Relaxed structures: PtAu

In PtAu, every Au atom was replaced by Zn, Pd or Ag. Each began in the structure of PtAu, and the atoms and the lattice relaxed within its symmetry.

PtAu (P4/mmm), relaxed in PBE (VASP):
{"group": "P4/mmm", "cell": {"a": 2.841, "c": 4.14}, "sites": [["Au", "1a", 0, 0, 0], ["Pt", "1d", 0.5, 0.5, 0.5]]}

PtPd (P4/mmm), held on the lattice of PtAu, relaxed in PBE (VASP):
{"group": "P4/mmm", "cell": {"a": 2.841, "c": 4.14}, "sites": [["Pd", "1a", 0, 0, 0], ["Pt", "1d", 0.5, 0.5, 0.5]]}
